Relaxed structures: ZrSnS4

Superlattices of ZrSnS4 and ZrSnSe4 were built with (0001) interfaces. Each has n planes of S and then n of Se, and n was varied. Each stands free: its atoms and lattice relaxed, so the two kinds of layer share one in-plane lattice. The two pure crystals are given unstrained, in the same structure.

ZrSnS4 (P3m1), relaxed in PBE+D3(BJ) (GPAW):
{"group": "P3m1", "cell": {"a": 3.647, "c": 11.594}, "sites": [["S", "1a", 0, 0, 0.7511], ["S", "1b", "1/3", "2/3", 0.0015], ["S", "1b", "1/3", "2/3", 0.4955], ["S", "1c", "2/3", "1/3", 0.2518], ["Sn", "1c", "2/3", "1/3", 0.6234], ["Zr", "1a", 0, 0, 0.1267]]}

ZrSnSe2S2 (P3m1), 2 + 2 superlattice, relaxed in PBE+D3(BJ) (GPAW):
{"group": "P3m1", "cell": {"a": 3.714, "c": 11.916}, "sites": [["S", "1a", 0, 0, 0.4912], ["S", "1c", "2/3", "1/3", 0.2544], ["Se", "1a", 0, 0, 0.0008], ["Se", "1b", "1/3", "2/3", 0.7506], ["Sn", "1c", "2/3", "1/3", 0.6146], ["Zr", "1b", "1/3", "2/3", 0.1385]]}

ZrSnSe2S2 (P3m1), 4 + 4 superlattice, relaxed in PBE+D3(BJ) (GPAW):
{"group": "P3m1", "cell": {"a": 3.715, "c": 23.763}, "sites": [["S", "1a", 0, 0, 0.0029], ["S", "1a", 0, 0, 0.241], ["S", "1b", "1/3", "2/3", 0.8822], ["S", "1c", "2/3", "1/3", 0.1222], ["Se", "1a", 0, 0, 0.4965], ["Se", "1a", 0, 0, 0.7523], ["Se", "1b", "1/3", "2/3", 0.371], ["Se", "1c", "2/3", "1/3", 0.6315], ["Sn", "1c", "2/3", "1/3", 0.3028], ["Sn", "1c", "2/3", "1/3", 0.8207], ["Zr", "1b", "1/3", "2/3", 0.0626], ["Zr", "1b", "1/3", "2/3", 0.5642]]}

ZrSnSe4 (P3m1), relaxed in PBE+D3(BJ) (GPAW):
{"group": "P3m1", "cell": {"a": 3.781, "c": 12.192}, "sites": [["Se", "1a", 0, 0, 0.7549], ["Se", "1b", "1/3", "2/3", 0.4912], ["Se", "1b", "1/3", "2/3", 0.9976], ["Se", "1c", "2/3", "1/3", 0.2559], ["Sn", "1c", "2/3", "1/3", 0.6233], ["Zr", "1a", 0, 0, 0.127]]}
